Crystal record: Y4Si3Ge3 (Cm)

This crystal was modelled from Y2Ge3 (Immm) by replacing 50% of the Ge by Si in an ordered pattern.

How was it computed?
VASP relaxed the cell in r2SCAN, with PBE PAW potentials (Si, Ge_d, Y_sv), a 500 eV cutoff, Gaussian smearing of 0.1 eV. A copy was also relaxed with PBEsol (Quantum ESPRESSO) and the machine-learned potential PET-OMAD-S.

Computing times, on virtual CPUs of a shared Intel Xeon server
Method | k-points | One run
r2SCAN (VASP) | 6×6×5 | not given
r2SCAN (GPAW) | 6×6×5 | 5.4 min on 8 CPUs
PBEsol (Quantum ESPRESSO) | 6×6×5 | not given
MS2 (VASP) | 6×6×5 | not given
mBEEF (VASP) | 6×6×5 | not given
PET-OMAD-S | n/a | under 1 s on 1 CPU
One run is the wall time to compute the 10-atom cell from scratch, at fixed geometry with those k-points, plus any analysis of its bands, orbitals and charges, which differs between methods.

The density of states is a broadened average over interpolated bands, and can be 20% or more from the value at the Fermi level itself.

Where are the atoms?
The crystal is monoclinic (Cm). Its primitive cell in extended XYZ format, in Å:
10
Lattice="-2.0172 3.1089 -4.1875 2.0172 -3.1089 -4.1875 -4.0358 -6.2186 0" pbc="T T T"
Ge -4.056 -3.015 -4.187
Ge 0.02 -2.983 -4.187
Ge -2.014 -5.036 -4.187
Si -2.01 -7.479 -4.187
Si -2.025 -1.211 -4.187
Si -2.023 1.173 -4.187
Y -0.006 -0.033 -6.073
Y -2.012 -3.129 -1.893
Y -0.006 -0.033 -2.302
Y -2.012 -3.129 -6.482

What does the calculation predict?
Formation energy (eV/atom): r2SCAN gives −0.766, PBEsol gives −0.799, PET-OMAD-S gives −0.807
Volume per atom (Å³): r2SCAN gives 21.01, PBEsol gives 20.28, PET-OMAD-S gives 20.37
Bulk modulus (GPa): PET-OMAD-S gives 81
Density of states within 0.4 eV of E_F (states/eV per atom): r2SCAN gives 0.32, PBEsol gives 0.34

It has no band gap in r2SCAN.

What is known of its stability?
At 0 K, PET-OMAD-S finds no imaginary vibration in a supercell of 80 atoms.